Relaxed structures: Y2FeZnC

A uniaxial stress strained Y2FeZnC along [110]. Positive strain is tensile. Indices refer to the conventional cell of the ordered crystal (P4/mmm). The atoms and the rest of the lattice relaxed, so that the only stress is the imposed one.

Y2FeZnC (P4/mmm), relaxed in vdW-DF3-opt1 (Quantum ESPRESSO):
{"group": "P4/mmm", "cell": {"a": 4.902, "c": 3.624}, "sites": [["C", "1b", 0, 0, 0.5], ["Fe", "1a", 0, 0, 0], ["Y", "2e", 0, 0.5, 0.5], ["Zn", "1c", 0.5, 0.5, 0]]}

Y2FeZnC (P4/mmm), relaxed in optB86b-vdW (VASP):
{"group": "P4/mmm", "cell": {"a": 4.923, "c": 3.65}, "sites": [["C", "1b", 0, 0, 0.5], ["Fe", "1a", 0, 0, 0], ["Y", "2e", 0, 0.5, 0.5], ["Zn", "1c", 0.5, 0.5, 0]]}

Y2FeZnC (P4/mmm), relaxed in HSE12s (our DFT code):
{"group": "P4/mmm", "cell": {"a": 4.957, "c": 3.608}, "sites": [["C", "1b", 0, 0, 0.5], ["Fe", "1a", 0, 0, 0], ["Y", "2e", 0, 0.5, 0.5], ["Zn", "1c", 0.5, 0.5, 0]]}

Y2FeZnC (P4/mmm), relaxed in AM05 (SIESTA):
{"group": "P4/mmm", "cell": {"a": 4.891, "c": 3.626}, "sites": [["C", "1b", 0, 0, 0.5], ["Fe", "1a", 0, 0, 0], ["Y", "2e", 0, 0.5, 0.5], ["Zn", "1c", 0.5, 0.5, 0]]}

Y2FeZnC (P4/mmm), +1.2% uniaxial strain along [110], relaxed in r2SCAN (our DFT code):
{"group": "Cmmm", "cell": {"a": 6.964, "b": 7.093, "c": 3.633}, "sites": [["C", "2d", 0, 0, 0.5], ["Fe", "2a", 0, 0, 0], ["Y", "4f", 0.25, 0.25, 0.5], ["Zn", "2b", 0, 0.5, 0]]}

Y2FeZnC (P4/mmm), +1.2% uniaxial strain along [110], relaxed in PBEsol (our DFT code):
{"group": "Cmmm", "cell": {"a": 6.88, "b": 7.01, "c": 3.62}, "sites": [["C", "2d", 0, 0, 0.5], ["Fe", "2a", 0, 0, 0], ["Y", "4f", 0.25, 0.25, 0.5], ["Zn", "2b", 0, 0.5, 0]]}

Y2FeZnC (P4/mmm), +1.2% uniaxial strain along [110], relaxed in vdW-DF3-opt1 (Quantum ESPRESSO):
{"group": "Cmmm", "cell": {"a": 6.884, "b": 7.016, "c": 3.622}, "sites": [["C", "2d", 0, 0, 0.5], ["Fe", "2a", 0, 0, 0], ["Y", "4f", 0.25, 0.25, 0.5], ["Zn", "2b", 0, 0.5, 0]]}

Y2FeZnC (P4/mmm), +1.2% uniaxial strain along [110], relaxed in HSE06 (our DFT code):
{"group": "Cmmm", "cell": {"a": 6.945, "b": 7.075, "c": 3.621}, "sites": [["C", "2d", 0, 0, 0.5], ["Fe", "2a", 0, 0, 0], ["Y", "4f", 0.25, 0.25, 0.5], ["Zn", "2b", 0, 0.5, 0]]}

Y2FeZnC (P4/mmm), +1.2% uniaxial strain along [110], relaxed in HSE12s (our DFT code):
{"group": "Cmmm", "cell": {"a": 6.967, "b": 7.094, "c": 3.606}, "sites": [["C", "2d", 0, 0, 0.5], ["Fe", "2a", 0, 0, 0], ["Y", "4f", 0.25, 0.25, 0.5], ["Zn", "2b", 0, 0.5, 0]]}

Y2FeZnC (P4/mmm), +2.4% uniaxial strain along [110], relaxed in r2SCAN (our DFT code):
{"group": "Cmmm", "cell": {"a": 6.921, "b": 7.178, "c": 3.63}, "sites": [["C", "2d", 0, 0, 0.5], ["Fe", "2a", 0, 0, 0], ["Y", "4f", 0.25, 0.25, 0.5], ["Zn", "2b", 0, 0.5, 0]]}

Y2FeZnC (P4/mmm), +2.4% uniaxial strain along [110], relaxed in PBEsol (our DFT code):
{"group": "Cmmm", "cell": {"a": 6.834, "b": 7.094, "c": 3.617}, "sites": [["C", "2d", 0, 0, 0.5], ["Fe", "2a", 0, 0, 0], ["Y", "4f", 0.25, 0.25, 0.5], ["Zn", "2b", 0, 0.5, 0]]}

Y2FeZnC (P4/mmm), +2.4% uniaxial strain along [110], relaxed in vdW-DF3-opt1 (Quantum ESPRESSO):
{"group": "Cmmm", "cell": {"a": 6.838, "b": 7.099, "c": 3.619}, "sites": [["C", "2d", 0, 0, 0.5], ["Fe", "2a", 0, 0, 0], ["Y", "4f", 0.25, 0.25, 0.5], ["Zn", "2b", 0, 0.5, 0]]}

Y2FeZnC (P4/mmm), +2.4% uniaxial strain along [110], relaxed in HSE06 (our DFT code):
{"group": "Cmmm", "cell": {"a": 6.902, "b": 7.158, "c": 3.619}, "sites": [["C", "2d", 0, 0, 0.5], ["Fe", "2a", 0, 0, 0], ["Y", "4f", 0.25, 0.25, 0.5], ["Zn", "2b", 0, 0.5, 0]]}

Y2FeZnC (P4/mmm), +2.4% uniaxial strain along [110], relaxed in HSE12s (our DFT code):
{"group": "Cmmm", "cell": {"a": 6.924, "b": 7.179, "c": 3.604}, "sites": [["C", "2d", 0, 0, 0.5], ["Fe", "2a", 0, 0, 0], ["Y", "4f", 0.25, 0.25, 0.5], ["Zn", "2b", 0, 0.5, 0]]}

Y2FeZnC (P4/mmm), +3.6% uniaxial strain along [110], relaxed in r2SCAN (our DFT code):
{"group": "Cmmm", "cell": {"a": 6.879, "b": 7.262, "c": 3.628}, "sites": [["C", "2d", 0, 0, 0.5], ["Fe", "2a", 0, 0, 0], ["Y", "4f", 0.25, 0.25, 0.5], ["Zn", "2b", 0, 0.5, 0]]}

Y2FeZnC (P4/mmm), +3.6% uniaxial strain along [110], relaxed in PBEsol (our DFT code):
{"group": "Cmmm", "cell": {"a": 6.789, "b": 7.177, "c": 3.615}, "sites": [["C", "2d", 0, 0, 0.5], ["Fe", "2a", 0, 0, 0], ["Y", "4f", 0.25, 0.25, 0.5], ["Zn", "2b", 0, 0.5, 0]]}

Y2FeZnC (P4/mmm), +3.6% uniaxial strain along [110], relaxed in vdW-DF3-opt1 (Quantum ESPRESSO):
{"group": "Cmmm", "cell": {"a": 6.794, "b": 7.182, "c": 3.617}, "sites": [["C", "2d", 0, 0, 0.5], ["Fe", "2a", 0, 0, 0], ["Y", "4f", 0.25, 0.25, 0.5], ["Zn", "2b", 0, 0.5, 0]]}

Y2FeZnC (P4/mmm), +3.6% uniaxial strain along [110], relaxed in optB86b-vdW (VASP):
{"group": "Cmmm", "cell": {"a": 6.825, "b": 7.212, "c": 3.643}, "sites": [["C", "2d", 0, 0, 0.5], ["Fe", "2a", 0, 0, 0], ["Y", "4f", 0.25, 0.25, 0.5], ["Zn", "2b", 0, 0.5, 0]]}

Y2FeZnC (P4/mmm), +3.6% uniaxial strain along [110], relaxed in HSE06 (our DFT code):
{"group": "Cmmm", "cell": {"a": 6.861, "b": 7.242, "c": 3.617}, "sites": [["C", "2d", 0, 0, 0.5], ["Fe", "2a", 0, 0, 0], ["Y", "4f", 0.25, 0.25, 0.5], ["Zn", "2b", 0, 0.5, 0]]}

Y2FeZnC (P4/mmm), +3.6% uniaxial strain along [110], relaxed in HSE12s (our DFT code):
{"group": "Cmmm", "cell": {"a": 6.883, "b": 7.263, "c": 3.601}, "sites": [["C", "2d", 0, 0, 0.5], ["Fe", "2a", 0, 0, 0], ["Y", "4f", 0.25, 0.25, 0.5], ["Zn", "2b", 0, 0.5, 0]]}

Y2FeZnC (P4/mmm), +3.6% uniaxial strain along [110], relaxed in AM05 (SIESTA):
{"group": "Cmmm", "cell": {"a": 6.772, "b": 7.166, "c": 3.619}, "sites": [["C", "2d", 0, 0, 0.5], ["Fe", "2a", 0, 0, 0], ["Y", "4f", 0.25, 0.25, 0.5], ["Zn", "2b", 0, 0.5, 0]]}

Y2FeZnC (P4/mmm), +3.6% uniaxial strain along [110], other dimensions held, relaxed in r2SCAN (our DFT code):
{"group": "Cmmm", "cell": {"a": 7.009, "b": 7.262, "c": 3.635}, "sites": [["C", "2d", 0, 0, 0.5], ["Fe", "2a", 0, 0, 0], ["Y", "4f", 0.25, 0.25, 0.5], ["Zn", "2b", 0, 0.5, 0]]}

Y2FeZnC (P4/mmm), +3.6% uniaxial strain along [110], other dimensions held, relaxed in PBEsol (our DFT code):
{"group": "Cmmm", "cell": {"a": 6.927, "b": 7.177, "c": 3.622}, "sites": [["C", "2d", 0, 0, 0.5], ["Fe", "2a", 0, 0, 0], ["Y", "4f", 0.25, 0.25, 0.5], ["Zn", "2b", 0, 0.5, 0]]}

Y2FeZnC (P4/mmm), +3.6% uniaxial strain along [110], other dimensions held, relaxed in vdW-DF3-opt1 (Quantum ESPRESSO):
{"group": "Cmmm", "cell": {"a": 6.933, "b": 7.182, "c": 3.623}, "sites": [["C", "2d", 0, 0, 0.5], ["Fe", "2a", 0, 0, 0], ["Y", "4f", 0.25, 0.25, 0.5], ["Zn", "2b", 0, 0.5, 0]]}

Y2FeZnC (P4/mmm), +3.6% uniaxial strain along [110], other dimensions held, relaxed in HSE06 (our DFT code):
{"group": "Cmmm", "cell": {"a": 6.991, "b": 7.242, "c": 3.623}, "sites": [["C", "2d", 0, 0, 0.5], ["Fe", "2a", 0, 0, 0], ["Y", "4f", 0.25, 0.25, 0.5], ["Zn", "2b", 0, 0.5, 0]]}

Y2FeZnC (P4/mmm), +3.6% uniaxial strain along [110], other dimensions held, relaxed in HSE12s (our DFT code):
{"group": "Cmmm", "cell": {"a": 7.01, "b": 7.263, "c": 3.608}, "sites": [["C", "2d", 0, 0, 0.5], ["Fe", "2a", 0, 0, 0], ["Y", "4f", 0.25, 0.25, 0.5], ["Zn", "2b", 0, 0.5, 0]]}
